Relaxed structures: ZnTe

In ZnTe, one Zn atom in 12 was replaced by Rh or Re. All runs used one cell of 24 atoms, in which the atoms and the lattice relaxed.

Rh substituting for Zn in ZnTe (P6422), 1 in 12, spin-polarized, relaxed in r2SCAN:
24
Lattice="8.4476 0.0831 0.0464 -4.1507 7.3953 -0.1124 0.0524 -0.1148 9.7335" pbc="T T T"
Zn 1.003 1.826 -0.009
Zn 3.219 5.831 0.085
Te 7.355 1.914 1.649
Te 3.155 1.969 1.564
Te -3.067 5.67 1.639
Te 0.772 5.71 1.688
Zn 4.326 3.774 3.146
Rh -1.174 7.296 3.084
Zn 6.351 0.048 3.302
Zn 0.139 3.557 3.266
Te 1.286 1.582 4.689
Te 3.174 5.547 4.787
Te 5.281 1.885 4.884
Te -1.047 5.361 4.858
Zn -0.921 1.637 6.347
Zn 1.074 5.495 6.439
Zn 3.161 1.875 6.539
Zn 5.249 5.581 6.471
Te 0.089 3.532 8
Te -2.013 7.317 7.991
Te 6.328 -0.023 8.137
Te 4.221 3.757 8.143
Zn -1.14 5.314 9.534
Zn 5.303 1.873 9.701

Rh substituting for Zn in ZnTe (P6422), 1 in 12, spin-polarized, relaxed in PBEsol (doubtful):
24
Lattice="8.2983 0.0318 0.0215 -4.1214 7.34 -0.1024 0.0242 -0.1182 9.611" pbc="T T T"
Zn 0.932 1.735 0.008
Zn 3.114 5.78 0.185
Te 3.105 1.936 1.516
Te 7.167 1.85 1.639
Te 0.704 5.603 1.607
Te -2.944 5.73 1.706
Zn 4.284 3.739 3.07
Rh -1.044 7.252 3.07
Zn 6.121 -0.011 3.227
Zn 0.163 3.504 3.242
Te 1.269 1.513 4.601
Te 3.035 5.458 4.683
Te 5.019 1.78 4.788
Te -1.047 5.299 4.797
Zn 7.339 1.6 6.185
Zn 5.078 5.569 6.327
Zn 1.01 5.412 6.405
Zn 2.991 1.957 6.539
Te 0.04 3.418 7.867
Te -2.005 7.246 7.9
Te 6.239 -0.068 8.012
Te 4.139 3.774 8.072
Zn -1.238 5.151 9.355
Zn 5.173 1.809 9.507

Rh substituting for Zn in ZnTe (P6422), 1 in 12, spin-polarized, relaxed in r2SCAN+rVV10:
24
Lattice="8.3828 0.0752 0.0453 -4.1253 7.3526 -0.1145 0.0512 -0.118 9.6857" pbc="T T T"
Zn 0.983 1.802 -0.006
Zn 3.173 5.786 0.111
Te 7.285 1.894 1.648
Te 3.13 1.966 1.55
Te 0.781 5.644 1.648
Te -3.032 5.659 1.64
Zn 4.309 3.755 3.124
Rh -1.137 7.263 3.072
Zn 6.263 0.037 3.283
Zn 0.148 3.528 3.251
Te 1.282 1.561 4.661
Te -1.04 5.322 4.831
Te 3.134 5.507 4.753
Te 5.219 1.869 4.862
Zn 7.467 1.68 6.346
Zn 1.059 5.456 6.416
Zn 5.195 5.557 6.427
Zn 3.122 1.879 6.526
Te 0.084 3.49 7.95
Te -1.995 7.269 7.951
Te 6.284 -0.033 8.098
Te 4.187 3.747 8.11
Zn -1.144 5.256 9.476
Zn 5.263 1.86 9.641

Re substituting for Zn in ZnTe (P6422), 1 in 12, spin-polarized, relaxed in r2SCAN:
24
Lattice="8.3487 0 0 -4.1744 7.4161 -0.1575 0 -0.2045 9.793" pbc="T T T"
Zn 0.921 1.803 0.013
Zn 3.15 5.919 0.154
Te 3.131 1.983 1.512
Te 0.706 5.56 1.541
Te 7.193 1.776 1.668
Te -2.92 5.795 1.72
Zn 4.275 3.8 3.124
Re 3.195 -0.064 3.279
Zn 5.998 -0.064 3.279
Zn 0.101 3.489 3.277
Te 1.254 1.494 4.68
Te 3.019 5.513 4.733
Te 4.88 1.729 4.86
Te -1.044 5.306 4.888
Zn 7.325 1.37 6.247
Zn 5.096 5.486 6.388
Zn 1.015 5.291 6.512
Zn 2.912 1.925 6.716
Te -0.05 3.323 7.975
Te 2.061 -0.166 8.176
Te 6.19 -0.166 8.176
Te 4.124 3.762 8.218
Zn -1.262 5.16 9.477
Zn 5.189 1.793 9.682

Re substituting for Zn in ZnTe (P6422), 1 in 12, spin-polarized, relaxed in PBEsol:
24
Lattice="8.2318 0 0 -4.1159 7.3351 -0.1676 0 -0.2181 9.6661" pbc="T T T"
Zn 0.877 1.724 0.009
Zn 3.086 5.952 0.265
Te 3.09 1.953 1.491
Te 0.641 5.509 1.49
Te 7.067 1.786 1.657
Te -2.836 5.773 1.707
Zn 4.303 3.741 3.068
Re 3.158 -0.068 3.237
Zn 5.951 -0.068 3.237
Zn 0.187 3.458 3.238
Te 1.28 1.426 4.599
Te 2.951 5.412 4.649
Te 4.757 1.689 4.816
Te -1.026 5.246 4.815
Zn 7.202 1.247 6.04
Zn 4.993 5.474 6.297
Zn 0.986 5.225 6.467
Zn 2.807 2.011 6.688
Te -0.045 3.186 7.798
Te 2.095 -0.177 8.07
Te 6.142 -0.177 8.07
Te 4.071 3.795 8.174
Zn -1.309 4.969 9.283
Zn 5.102 1.755 9.504

Re substituting for Zn in ZnTe (P6422), 1 in 12, spin-polarized, relaxed in r2SCAN+rVV10:
24
Lattice="8.2988 0 0 -4.1494 7.3674 -0.1581 0 -0.2049 9.7423" pbc="T T T"
Zn 0.907 1.781 0.016
Zn 3.13 5.893 0.172
Te 3.108 1.977 1.5
Te 0.703 5.517 1.519
Te 7.142 1.771 1.666
Te -2.899 5.764 1.713
Zn 4.273 3.769 3.107
Re 3.176 -0.064 3.262
Zn 5.964 -0.064 3.262
Zn 0.124 3.471 3.259
Te 1.25 1.475 4.653
Te 2.993 5.469 4.7
Te 4.852 1.723 4.847
Te -1.041 5.263 4.866
Zn 7.279 1.347 6.194
Zn 5.056 5.458 6.351
Zn 1.008 5.252 6.485
Zn 2.884 1.931 6.69
Te -0.052 3.282 7.924
Te 2.059 -0.166 8.133
Te 6.155 -0.166 8.133
Te 4.098 3.752 8.184
Zn -1.265 5.104 9.418
Zn 5.157 1.783 9.623
